Relaxed structures: TaAlN2

In TaAlN2, every Al atom was replaced by Si, Ga or In. Each began in the structure of TaAlN2, and the atoms and the lattice relaxed within its symmetry.

TaGaN2 (P3m1), held on the lattice of TaAlN2, relaxed in PBEsol:
{"group": "P3m1", "cell": {"a": 3.115, "c": 5.605}, "sites": [["Ga", "1b", "1/3", "2/3", 0.0035], ["N", "1b", "1/3", "2/3", 0.3482], ["N", "1c", "2/3", "1/3", 0.8917], ["Ta", "1c", "2/3", "1/3", 0.5266]]}
